Crystal record: Mn3FePd2 (P4/mmm)

Mn3FePd2 was modelled from Mn3FeNi2 (P4/mmm; itself made from NiMn by substitution) by replacing Ni by Pd.

Method
The geometry is from PBEsol (VASP, 500 eV cutoff) under symmetry constraints. Values from the machine-learned potential MACE-MPA-0 follow a separate relaxation.

Computing times, on virtual CPUs of a shared Intel Xeon server
Method | k-points | One run
PBEsol (VASP) | 13×13×5 | not given
r2SCAN (Quantum ESPRESSO) | 13×13×5 | 21 min on 16 CPUs
MACE-MPA-0 | n/a | under 1 s on 1 CPU
PBEsol+DMFT (w2dynamics) | 16×16×6 | not given
One run is the wall time to compute the 6-atom cell from scratch, at fixed geometry with those k-points, plus any analysis of its bands, orbitals and charges, which differs between methods. DMFT's k-points and times are for primitive cells, which can have fewer atoms, and one run covers its bands and all the iterations of its loop.

The formation energy's elemental references include antiferromagnetic fcc Mn. The anisotropy is the energy with the spins across an axis, as a mean over such directions, less that with them along it. Here that axis is the crystal's main axis of symmetry. It is the spin-orbit part alone, with no dipolar or shape energy, for a perfectly ordered crystal at 0 K, from the magnetic force theorem on a finer k-mesh than the one listed (in the first method, 23×23×7). In tests on 17 metals, PBEsol gave the measured sign for 16, but came within a factor of two for only 10. Bulk Mn3FePd2 was computed with parallel spins. At its relaxed geometry under PBEsol, the lower of two antiparallel starts ends within 15 meV per magnetic atom, so the true order is left open.

Structure
The crystal is tetragonal (P4/mmm). Its primitive cell in extended XYZ format, in Å:
6
Lattice="2.8164 0 0 0 2.8164 0 0 0 9.8356" pbc="T T T"
Mn 0 0 0
Mn 0 0 3.53
Mn 0 0 6.306
Fe 1.408 1.408 4.918
Pd 1.408 1.408 1.802
Pd 1.408 1.408 8.034

Properties
Property | PBEsol | MACE-MPA-0
Formation energy (eV/atom) | 0.028 | −0.083
Spin moment per atom (μB) | 1.88 | n/a
Volume per atom (Å³) | 13.00 | 14.01
Magnetocrystalline anisotropy (positive for an easy axis), in meV/atom | 0.030 | n/a

It has no band gap in PBEsol, and the states at the Fermi level are mainly Mn d and Fe d. r2SCAN in the program Quantum ESPRESSO disagrees on the spin moment per atom, giving 2.48 μB. Dynamical mean-field theory (PBEsol+DMFT in w2dynamics; U = 6.6 eV and J = 0.82 eV on Fe d; U = 6 eV and J = 0.76 eV on Mn d; U = 5.1 eV and J = 0.7 eV on Pd d) describes the paramagnet at 600 K. Such results depend on U and J. The paramagnet is a bad metal, in which d electrons of Mn scatter too strongly to form quasiparticles, so it has no mass enhancement. It has unscreened d moments of up to 3.9 μB.

Stability
At 0 K, MACE-MPA-0 finds no imaginary vibration in a supercell of 24 atoms. In PBEsol it is unstable against its elements.